Relaxed structures: La6Ge2AsTe3

One point defect at a time was put into La6Ge2AsTe3: La vacancy (next to 1 As, 2 Ge and 3 Te); Ge interstitial. The perfect cell has 36 atoms. Its lattice was held, and the atoms relaxed.

La6Ge2AsTe3 (P-1), relaxed in r2SCAN:
{"group": "P-1", "cell": {"a": 4.488, "b": 9.102, "c": 10.15, "alpha": 104.12, "beta": 102.77, "gamma": 90.0}, "sites": [["As", "1a", 0, 0, 0], ["Ge", "2i", 0.3344, 0.6687, 0.6686], ["La", "2i", 0.1616, 0.0993, 0.3235], ["La", "2i", 0.1724, 0.5685, 0.3448], ["La", "2i", 0.4931, 0.7629, 0.9864], ["Te", "1c", 0, 0.5, 0], ["Te", "2i", 0.3343, 0.1663, 0.6685]]}

La6Ge2AsTe3 (P-1), relaxed in PBEsol:
{"group": "P-1", "cell": {"a": 4.422, "b": 8.942, "c": 9.978, "alpha": 103.93, "beta": 102.8, "gamma": 90.0}, "sites": [["As", "1a", 0, 0, 0], ["Ge", "2i", 0.3343, 0.6685, 0.6682], ["La", "2i", 0.1617, 0.0969, 0.3236], ["La", "2i", 0.1717, 0.5702, 0.3433], ["La", "2i", 0.4942, 0.7626, 0.9886], ["Te", "1c", 0, 0.5, 0], ["Te", "2i", 0.334, 0.1664, 0.6679]]}

A neutral La vacancy (next to 1 As, 2 Ge and 3 Te) in La6Ge2AsTe3 (P-1), 36-atom cell, relaxed in r2SCAN:
35
Lattice="2.2645 4.4883 -8.8155 -9.8984 -2.2441 0.0138 -2.2645 8.9765 8.8155" pbc="T T T"
Ge -5.123 4.594 -5.79
La -2.148 4.453 -5.057
Te 1.132 4.495 -4.415
La -5.503 2.23 -3.822
La -5.526 6.751 -3.757
Ge -2.525 2.253 -2.933
Ge -2.497 6.734 -2.904
La 0.418 2.198 -2.073
La 0.405 6.737 -2.105
La 0.423 11.27 -2.075
Te -6.274 0.03 -1.472
Te -6.241 4.482 -1.437
Te -6.238 8.965 -1.44
La -3.05 -0.023 -0.866
La -2.975 4.48 -0.892
La -3.006 9 -0.864
As -0.139 0.013 -0.059
As -9.891 2.241 0.005
As -9.879 6.734 0.006
La -6.897 2.208 0.888
La -6.906 6.766 0.893
Te -3.641 2.255 1.474
Te -3.635 6.722 1.466
Te -3.582 11.208 1.481
La -10.228 -0.051 2.074
La -10.274 4.491 2.102
La -10.243 9.035 2.061
Ge -7.376 4.486 2.924
Ge -7.379 8.862 3.034
La -4.395 4.494 3.814
La -4.421 8.999 3.756
Te -1.143 4.49 4.395
Te -1.148 8.976 4.387
La -7.801 6.726 5.082
Ge -4.782 6.715 5.897

A neutral La vacancy (next to 1 As, 2 Ge and 3 Te) in La6Ge2AsTe3 (P-1), 36-atom cell, relaxed in PBEsol:
35
Lattice="2.2109 4.4223 -8.664 -9.7299 -2.2111 -0.0034 -2.2109 8.8445 8.664" pbc="T T T"
Ge -5.035 4.489 -5.706
La -2.078 4.394 -4.976
Te -8.619 2.21 -4.335
La -5.44 2.194 -3.708
La -5.45 6.649 -3.694
Ge -2.493 2.215 -2.887
Ge -2.47 6.632 -2.873
La 0.418 6.637 -2.069
La 0.43 11.099 -2.05
La 0.425 2.173 -2.041
Te -6.163 -0.016 -1.418
Te -6.13 4.42 -1.429
Te -6.13 8.856 -1.422
La -2.927 4.419 -0.852
La -2.993 -0.016 -0.839
La -2.953 8.861 -0.841
As -0.108 0.01 -0.045
As -9.719 2.205 -0.009
As -9.715 6.641 -0.013
La -6.775 2.189 0.827
La -6.782 6.654 0.826
Te -3.585 2.217 1.441
Te -3.584 6.63 1.431
Te -3.572 11.045 1.433
La -10.103 -0.044 2.025
La -10.128 4.426 2.046
La -10.117 8.897 2.009
Ge -7.237 4.424 2.861
Ge -7.244 8.769 2.952
La -4.285 4.426 3.719
La -4.298 8.865 3.681
Te -1.107 4.425 4.32
Te -1.112 8.851 4.308
La -7.672 6.634 4.984
Ge -4.695 6.624 5.779

A neutral Ge interstitial in La6Ge2AsTe3 (P-1), 36-atom cell, relaxed in r2SCAN:
37
Lattice="2.2645 4.4883 -8.8155 -9.8984 -2.2441 0.0138 -2.2645 8.9765 8.8155" pbc="T T T"
As -7.586 2.277 -8.52
La -7.987 4.508 -6.595
Ge -5.044 4.497 -5.779
La -2.088 4.483 -4.938
Te -8.747 2.224 -4.302
Te -8.709 6.776 -4.285
La -5.502 2.207 -3.76
La -5.442 6.739 -3.71
Ge -2.559 2.169 -2.865
Ge -2.469 6.734 -2.839
La 0.467 2.164 -2.007
La 0.465 6.726 -2.026
La 0.497 11.317 -1.988
Te -6.243 0.009 -1.381
Te -6.177 4.458 -1.406
Te -6.163 8.995 -1.386
La -2.905 4.448 -0.82
La -2.905 8.975 -0.791
La -3.162 0.074 -0.44
As -9.841 6.736 0.049
As -9.842 2.22 0.069
La -6.881 6.714 0.905
La -6.882 2.251 0.982
La -6.929 11.236 0.951
Te -3.581 6.636 1.433
Te -3.645 11.202 1.549
Te -3.637 2.358 1.672
La -10.222 4.472 2.145
La -10.274 8.977 2.167
Ge -7.358 8.953 2.941
Ge -7.29 4.498 3.006
La -4.406 8.897 3.509
La -4.336 4.535 3.914
Te -10.863 6.705 4.336
La -7.753 6.756 5.057
Ge -4.806 6.8 6.007
Ge -3.664 8.977 6.213

A neutral Ge interstitial in La6Ge2AsTe3 (P-1), 36-atom cell, relaxed in PBEsol:
37
Lattice="2.2109 4.4223 -8.664 -9.7299 -2.2111 -0.0034 -2.2109 8.8445 8.664" pbc="T T T"
As -7.512 2.24 -8.449
Ge -4.971 4.427 -5.704
La -2.047 4.414 -4.873
Te -8.604 2.209 -4.273
Te -8.557 6.658 -4.242
La -5.438 2.18 -3.705
La -5.365 6.634 -3.648
Ge -2.511 2.121 -2.825
Ge -2.429 6.632 -2.794
La 0.492 2.197 -1.996
La 0.483 6.627 -1.998
La -9.196 8.875 -1.966
Te -6.14 0.019 -1.379
Te -6.06 4.391 -1.396
Te -6.038 8.856 -1.375
La -2.859 4.38 -0.793
La -2.859 8.833 -0.756
La -3.151 0.078 -0.421
As -9.667 2.202 0.047
As -9.666 6.624 0.038
La -6.75 2.224 0.936
La -6.747 6.612 0.864
La -6.819 11.068 0.886
Te -3.522 6.539 1.42
Te -3.61 11.024 1.523
Te -3.581 2.336 1.651
La -10.099 0.022 2.143
La -10.067 4.404 2.096
La -10.137 8.846 2.097
Ge -7.242 8.822 2.876
Ge -7.156 4.438 2.956
La -4.331 8.764 3.477
La -4.236 4.481 3.848
Te -10.707 6.614 4.247
La -7.645 6.658 4.978
Ge -4.714 6.713 5.927
Ge -3.491 8.841 6.177
